Computed properties of MnPd5 (P-62m)

The starting structure is a calculated one from the Open Quantum Materials Database.

Method
PBEsol: plane-wave DFT (our DFT code), gave the structure
HSE06: hybrid DFT (our DFT code), relaxed for itself
PET-OMat-S: machine-learned potential, relaxed for itself

Computing times, on virtual CPUs of a shared AMD EPYC server
Method | k-points | One run
PBEsol (our DFT code) | 9×9×8 | 78 s on 1 CPU
r2SCAN (our DFT code) | 9×9×8 | 59 s on 1 CPU
TM (VASP) | 9×9×8 | not given
r2SCAN (Quantum ESPRESSO) | 9×9×8 | not given
HSE06 (our DFT code) | 7×7×7 | 57 s on 8 CPUs
HISS (our DFT code) | 7×7×7 | 67 s on 8 CPUs
PET-OMat-S | n/a | under 1 s on 1 CPU
PBEsol+DMFT (w2dynamics) | 8×8×8 | not given
One run is the wall time to compute the 6-atom cell from scratch, at fixed geometry with those k-points, plus any analysis of its bands, orbitals and charges, which differs between methods. DMFT's k-points and times are for primitive cells, which can have fewer atoms, and one run covers its bands and all the iterations of its loop.

The formation energy's elemental references include antiferromagnetic fcc Mn. HSE06 tends to make a metal's bands too wide and its moments too large, so a GGA is often nearer to measurement. The density of states is a broadened average over interpolated bands, and can be 20% or more from the value at the Fermi level itself. Bulk MnPd5 was computed with parallel spins. At its relaxed geometry under PBEsol, the lower of two antiparallel starts ends about 40 meV per magnetic atom lower, so the moment, gap and stability given are not the ground state's.

Structure
data_MnPd5
_symmetry_space_group_name_H-M 'P-62m'
_symmetry_Int_Tables_number 189
_cell_length_a 4.741
_cell_length_b 4.741
_cell_length_c 4.461
_cell_angle_alpha 90
_cell_angle_beta 90
_cell_angle_gamma 120
loop_
_atom_site_label
_atom_site_fract_x
_atom_site_fract_y
_atom_site_fract_z
Mn1 0 0 0
Pd1 0.3333 0.6667 0
Pd2 0 0.3322 0.5

Stability
At 0 K, PBEsol finds no imaginary vibration at the zone centre.

Properties
Formation energy (eV/atom): PBEsol gives −0.098, HSE06 gives −0.359, PET-OMat-S gives −0.157
Spin moment per atom (μB): PBEsol gives 0.83, HSE06 gives 0.99
Volume per atom (Å³): PBEsol gives 14.47, HSE06 gives 15.12, PET-OMat-S gives 15.19
Bulk modulus (GPa): PBEsol gives 184, HSE06 gives 155, PET-OMat-S gives 154
Density of states at E_F (states/eV per atom): PBEsol gives 1.33, HSE06 gives 0.52

It has no band gap in PBEsol, and the states at the Fermi level are mainly Pd d. It has none in HSE06 or HISS either. Dynamical mean-field theory (PBEsol+DMFT in w2dynamics; U = 6 eV and J = 0.76 eV on Mn d; U = 5.1 eV and J = 0.7 eV on Pd d) describes the paramagnet at 600 K. Such results depend on U and J. The paramagnet is a metal whose carriers scatter off the localised d electrons of Mn, so no mass enhancement is given. It has unscreened d moments of up to 4.1 μB.